Relaxed structures: LaLuO3

In LaLuO3, every La atom was replaced by Sc or Y. Each began in the structure of LaLuO3, and the atoms and the lattice relaxed within its symmetry.

YLuO3 (R-3c), held on the lattice of LaLuO3, relaxed in PBEsol (VASP) (doubtful):
{"group": "R-3c", "cell": {"a": 5.902, "c": 14.175}, "sites": [["Lu", "6b", 0, 0, 0], ["O", "18e", 0, 0.3704, 0.25], ["Y", "6a", 0, 0, 0.25]]}
